Relaxed structures: SnSiGeO6

Hydrostatic pressure was applied to SnSiGeO6. The atoms and the lattice relaxed at each pressure.

SnSiGeO6 (P2), at 4 GPa, relaxed in LDA (VASP):
{"group": "P2", "cell": {"a": 5.231, "b": 5.992, "c": 5.274, "beta": 119.54}, "sites": [["Ge", "1c", 0.5, 0.8396, 0], ["O", "2e", 0.1593, 0.3147, 0.3685], ["O", "2e", 0.2249, 0.008, 0.7615], ["O", "2e", 0.3428, 0.6781, 0.156], ["Si", "1b", 0, 0.1618, 0.5], ["Sn", "1d", 0.5, 0.4968, 0.5]]}
